Fe4InGa (P-3m1)

Fe4InGa was modelled from Fe2Al (P-3m1) by replacing Al by In, then making a 1 + 1 superlattice of In and Ga (0001) planes.

Method
Structure relaxed by PBEsol in the program VASP. Also run on that structure: the hybrid HSE06 (our DFT code).

Computing times, on virtual CPUs of a shared AMD EPYC server
Method | k-points | One run
PBEsol (VASP) | 10×10×7 | not given
TASK (VASP) | 10×10×7 | not given
r2SCAN (our DFT code) | 10×10×7 | 57 s on 1 CPU
HSE06 (our DFT code) | 10×10×7 | 77 s on 16 CPUs
PBEsol+DMFT (w2dynamics) | 10×10×6 | not given
One run is the wall time to compute the 6-atom cell from scratch, at fixed geometry with those k-points, plus any analysis of its bands, orbitals and charges, which differs between methods. DMFT's k-points and times are for primitive cells, which can have fewer atoms, and one run covers its bands and all the iterations of its loop.

The anisotropy is the energy with the spins across an axis, as a mean over such directions, less that with them along it. Here that axis is the crystal's main axis of symmetry. It is the spin-orbit part alone, with no dipolar or shape energy, for a perfectly ordered crystal at 0 K, from the magnetic force theorem on a finer k-mesh than the one listed (in the first method, 18×18×12). In tests on 17 metals, PBEsol gave the measured sign for 16, but came within a factor of two for only 10. HSE06 tends to make a metal's bands too wide and its moments too large, so a GGA is often nearer to measurement. Bulk Fe4InGa (1 + 1 superlattice) was computed with parallel spins. At its relaxed geometry under PBEsol, the lower of two antiparallel starts ends about 75 meV per magnetic atom higher, and no other order was tried. The k-mesh alone can make changes of about 3% in the density of states, so its trend here is hardly resolved.

Structure
The crystal is trigonal (P-3m1). Its primitive cell in fractional coordinates:
a, b, c = 4.112, 4.112, 5.309 Å; α, β, γ = 90°, 90°, 120°
Ga 0 0 0
In 0 0 0.5
Fe 0.3333 0.6667 0.1757
Fe 0.3333 0.6667 0.7106
Fe 0.6667 0.3333 0.2894
Fe 0.6667 0.3333 0.8243

Properties
Property | Method and value
Formation energy (eV/atom) | PBEsol gives 0.042
Spin moment per atom (μB) | PBEsol gives 1.49, HSE06 gives 1.77
Volume per atom (Å³) | PBEsol gives 12.96
Magnetocrystalline anisotropy (positive for an easy axis), in meV/atom | PBEsol gives −0.056

It has no band gap in PBEsol, and the states at the Fermi level are mainly Fe d. It has none in HSE06 either. r2SCAN in our DFT code disagrees on the magnetocrystalline anisotropy (positive for an easy axis), giving 0.008 meV/atom. Dynamical mean-field theory (PBEsol+DMFT in w2dynamics; U = 6.6 eV and J = 0.82 eV on Fe d) describes the paramagnet at 600 K. Such results depend on U and J. The paramagnet is a bad metal, in which d electrons of Fe scatter too strongly to form quasiparticles, so it has no mass enhancement. It has unscreened d moments of up to 1.9 μB.

Stability
At 0 K, PBEsol finds no imaginary vibration at the zone centre. In PBEsol it is unstable against its elements.